Computed properties of V6WSi (Pm-3)

This crystal was derived from V6WGe (Pm-3) by replacing Ge by Si.

The geometry is from r2SCAN (500 eV cutoff) under symmetry constraints. Values from the hybrid HSE06 and PBEsol follow a separate relaxation.

Computing times, on virtual CPUs of a shared AMD EPYC server
Method | k-points | One run
r2SCAN | 8×8×8 | 38 s on 1 CPU
PBEsol | 8×8×8 | 26 s on 1 CPU
r2SCAN+SOC | 8×8×8 | 2.4 min on 8 CPUs
HSE12 | 7×7×7 | 31 s on 6 CPUs
HSE06 | 7×7×7 | 31 s on 6 CPUs
One run is the wall time to compute the 8-atom cell from scratch, at fixed geometry with those k-points, plus any analysis of its bands, orbitals and charges, which differs between methods.

The resistivity is only the part that phonons cause in a perfect, ordered crystal, by the Boltzmann equation with harmonic phonons and no thermal expansion. In tests, half of 74 compounds measured 1.1 to 2 times r2SCAN's value, or 1.2 to 2.1 times PBEsol's, in part from their defects. A quarter measured more, carbides often several times as much, and a few about a third less than was computed. Spin-orbit coupling is left out, and can matter with W: in tests with Ta, W, Re, Ir and Pt, leaving it out put the resistivity 4 to 36% low. With a mean free path under about 3 nm a real metal's resistivity begins to saturate. That is left out, and may be why PBEsol puts titanium's and vanadium's about 25% high. Vanadium's is 60% high in r2SCAN, which makes its coupling too strong. HSE06 tends to make a metal's bands too wide and its moments too large, so a GGA is often nearer to measurement.

The crystal is cubic, Pm-3 (No. 200), with a = 4.758 Å. Its sites are V 6f (0, 1/2, 0.251); Si 1b (1/2, 1/2, 1/2); W 1a (0, 0, 0).

Method | Formation energy (eV/atom) | Volume per atom (Å³) | Resistivity from phonons at 300 K (mean over directions), in μΩ cm | Bulk modulus (GPa)
r2SCAN | −0.232 | 13.47 | n/a | n/a
HSE06 | −0.259 | 13.31 | n/a | 220
PBEsol | −0.243 | 13.21 | 64.2 | 213

It has no band gap in r2SCAN, and the states at the Fermi level are mainly V d. It has none in HSE12 or HSE06 either.

At 0 K, r2SCAN finds no imaginary vibration in a supercell of 216 atoms.